Computed properties of Ir2Zn3 (R-3m)

Ir2Zn3 was built from Pd2Zn3 (C2/m) by replacing Pd by Ir.

r2SCAN: meta-GGA DFT (our DFT code), gave the structure
HSE06: hybrid DFT (our DFT code), relaxed for itself
PBEsol: plane-wave DFT (our DFT code), relaxed for itself
PET-MAD-S 1.6: machine-learned potential, relaxed for itself

Computing times, on virtual CPUs of a shared AMD EPYC server
Method | k-points | One run
r2SCAN (our DFT code) | 10×10×10 | 32 s on 1 CPU
r2SCAN (VASP) | 10×10×10 | not given
PBEsol (our DFT code) | 10×10×10 | 37 s on 1 CPU
MS-B86bl (VASP) | 10×10×10 | not given
r2SCAN+SOC (our DFT code) | 10×10×10 | 76 s on 1 CPU
HSE06 (our DFT code) | 8×8×8 | 31 s on 4 CPUs
HISS (our DFT code) | 8×8×8 | 34 s on 4 CPUs
PET-MAD-S 1.6 | n/a | under 1 s on 1 CPU
One run is the wall time to compute the 5-atom cell from scratch, at fixed geometry with those k-points, plus any analysis of its bands, orbitals and charges, which differs between methods.

A machine-learned potential finds that this structure, once disturbed, distorts and gains at least 56 meV per atom. HSE06 tends to make a metal's bands too wide and its moments too large, so a GGA is often nearer to measurement. The density of states is a broadened average over interpolated bands, and can be 20% or more from the value at the Fermi level itself.

Property | r2SCAN | HSE06 | PBEsol | PET-MAD-S 1.6
Formation energy (eV/atom) | −0.093 | −0.101 | −0.042 | −0.170
Volume per atom (Å³) | 13.71 | 13.87 | 13.54 | 13.76
Density of states at E_F (states/eV per atom) | 0.83 | 0.68 | 0.88 | n/a
Highest phonon at Γ (cm⁻¹) | n/a | n/a | 224 | 216

It has no band gap in r2SCAN, and the states at the Fermi level are mainly Ir d. It has none in HSE06 or HISS either.

At 0 K, PBEsol finds almost no stiffness against one strain.

The crystal is trigonal (R-3m). Its primitive cell in JSON:
{"lattice_angstrom": [[3.6341, -2.1036, 0.2623], [3.6341, 2.1036, 0.2623], [-2.7448, 0.0, 4.2866]], "species": ["Zn", "Zn", "Zn", "Ir", "Ir"], "fractional": [[0.0, 0.0, 0.0], [0.1974, 0.1974, 0.5923], [0.8026, 0.8026, 0.4077], [0.4004, 0.4004, 0.2012], [0.5996, 0.5996, 0.7988]]}